Relaxed structures: HfZrTi2O8

In HfZrTi2O8, every Ti atom was replaced by Si, Ge, Nb or Mo. Each began in the structure of HfZrTi2O8, and the atoms and the lattice relaxed within its symmetry.

HfZrNb2O8 (C222), relaxed in PBEsol:
{"group": "C222", "cell": {"a": 5.644, "b": 10.153, "c": 5.647}, "sites": [["Hf", "2a", 0, 0, 0], ["Nb", "4k", 0.25, 0.25, 0.7489], ["O", "4g", 0, 0.2095, 0], ["O", "4h", 0, 0.2872, 0.5], ["O", "8l", 0.2499, 0.4525, 0.7517], ["Zr", "2c", 0, 0.5, 0.5]]}
